Relaxed structures: Cu2In2S3Se

A uniaxial stress strained Cu2In2S3Se along [010]. Positive strain is tensile. Indices refer to the conventional cell of the ordered crystal (C2). On the tetragonal axes of the simpler crystal in which S and Se aren't told apart, [010] is of the type <100>. The atoms and the rest of the lattice relaxed, so that the only stress is the imposed one.

Cu2In2S3Se (C2), -0.5% uniaxial strain along [010], relaxed in PBEsol:
{"group": "C2", "cell": {"a": 12.5, "b": 5.524, "c": 5.558, "beta": 116.29}, "sites": [["Cu", "4c", 0.1324, 0.1145, 0.3981], ["In", "4c", 0.1262, 0.6341, 0.8717], ["S", "2b", 0, 0.9109, 0.5], ["S", "4c", 0.25, 0.3777, 0.7199], ["Se", "2a", 0, 0.3364, 0]]}

Cu2In2S3Se (C2), +0.5% uniaxial strain along [010], relaxed in PBEsol:
{"group": "C2", "cell": {"a": 12.45, "b": 5.58, "c": 5.536, "beta": 116.3}, "sites": [["Cu", "4c", 0.1323, 0.1146, 0.3981], ["In", "4c", 0.1264, 0.634, 0.8719], ["S", "2b", 0, 0.9101, 0.5], ["S", "4c", 0.2499, 0.3777, 0.7194], ["Se", "2a", 0, 0.3373, 0]]}

Cu2In2S3Se (C2), +1% uniaxial strain along [010], relaxed in PBEsol:
{"group": "C2", "cell": {"a": 12.426, "b": 5.607, "c": 5.525, "beta": 116.31}, "sites": [["Cu", "4c", 0.1323, 0.1147, 0.3981], ["In", "4c", 0.1265, 0.634, 0.872], ["S", "2b", 0, 0.9097, 0.5], ["S", "4c", 0.2499, 0.3776, 0.7192], ["Se", "2a", 0, 0.3378, 0]]}

Cu2In2S3Se (C2), +1% uniaxial strain along [010], other dimensions held, relaxed in PBEsol:
{"group": "C2", "cell": {"a": 12.475, "b": 5.607, "c": 5.547, "beta": 116.29}, "sites": [["Cu", "4c", 0.1323, 0.1146, 0.398], ["In", "4c", 0.1265, 0.634, 0.8719], ["S", "2b", 0, 0.9097, 0.5], ["S", "4c", 0.2499, 0.3775, 0.7195], ["Se", "2a", 0, 0.338, 0]]}
